Relaxed structures: PdCu3

The amount of Zn in strained PdCu3 was varied, by putting it in place of one Pd atom in cells of 36 and 16 atoms. In each cell the atoms and the lattice normal to the strained plane relaxed.

PdCu3 (R-3m), under -1% of biaxial strain in the (111) plane, relaxed in PBEsol (our DFT code):
{"group": "R-3m", "cell": {"a": 5.117, "c": 6.382}, "sites": [["Cu", "9e", 0, 0.5, 0], ["Pd", "3a", 0, 0, 0]]}

PdCu3 (R-3m), under -1% of biaxial strain in the (111) plane, relaxed in rVV10 (VASP):
{"group": "R-3m", "cell": {"a": 5.117, "c": 6.683}, "sites": [["Cu", "9e", 0, 0.5, 0], ["Pd", "3a", 0, 0, 0]]}

PdCu3 (R-3m), under -1% of biaxial strain in the (111) plane, relaxed in r2SCAN (our DFT code):
{"group": "R-3m", "cell": {"a": 5.117, "c": 6.442}, "sites": [["Cu", "9e", 0, 0.5, 0], ["Pd", "3a", 0, 0, 0]]}

Zn substituting for Pd in PdCu3 (R-3m), under -1% of biaxial strain in the (111) plane, 11.1% Zn, relaxed in PBEsol (our DFT code):
{"group": "R-3", "cell": {"a": 8.863, "c": 19.081}, "sites": [["Cu", "9e", 0, 0.5, 0], ["Cu", "18f", 0, 0.1668, 0.4444], ["Cu", "18f", 0.0001, 0.1656, 0.1103], ["Cu", "18f", 0.0001, 0.8335, 0.2223], ["Cu", "18f", 0.0028, 0.5015, 0.6667], ["Pd", "6c", 0, 0, 0.3334], ["Pd", "18f", 0.0002, 0.3337, 0.5555], ["Zn", "3a", 0, 0, 0]]}

Zn substituting for Pd in PdCu3 (R-3m), under -1% of biaxial strain in the (111) plane, 11.1% Zn, relaxed in r2SCAN (our DFT code):
{"group": "R-3", "cell": {"a": 8.863, "c": 19.244}, "sites": [["Cu", "9e", 0, 0.5, 0], ["Cu", "18f", 0, 0.1668, 0.4444], ["Cu", "18f", 0.0001, 0.1656, 0.1102], ["Cu", "18f", 0.0001, 0.8335, 0.2222], ["Cu", "18f", 0.0032, 0.5017, 0.6667], ["Pd", "6c", 0, 0, 0.3334], ["Pd", "18f", 0.0001, 0.3337, 0.5555], ["Zn", "3a", 0, 0, 0]]}

Zn substituting for Pd in PdCu3 (R-3m), under -1% of biaxial strain in the (111) plane, 25% Zn, relaxed in PBEsol (our DFT code):
{"group": "R-3m", "cell": {"a": 10.234, "c": 6.344}, "sites": [["Cu", "18f", 0, 0.2481, 0], ["Cu", "18h", 0.0829, 0.1657, 0.6687], ["Pd", "9e", 0, 0.5, 0], ["Zn", "3a", 0, 0, 0]]}

Zn substituting for Pd in PdCu3 (R-3m), under -1% of biaxial strain in the (111) plane, 25% Zn, relaxed in rVV10 (VASP):
{"group": "R-3m", "cell": {"a": 10.234, "c": 6.626}, "sites": [["Cu", "18f", 0, 0.2473, 0], ["Cu", "18h", 0.0831, 0.1662, 0.6685], ["Pd", "9e", 0, 0.5, 0], ["Zn", "3a", 0, 0, 0]]}

Zn substituting for Pd in PdCu3 (R-3m), under -1% of biaxial strain in the (111) plane, 25% Zn, relaxed in r2SCAN (our DFT code):
{"group": "R-3m", "cell": {"a": 10.234, "c": 6.398}, "sites": [["Cu", "18f", 0, 0.2478, 0], ["Cu", "18h", 0.0829, 0.1657, 0.6688], ["Pd", "9e", 0, 0.5, 0], ["Zn", "3a", 0, 0, 0]]}
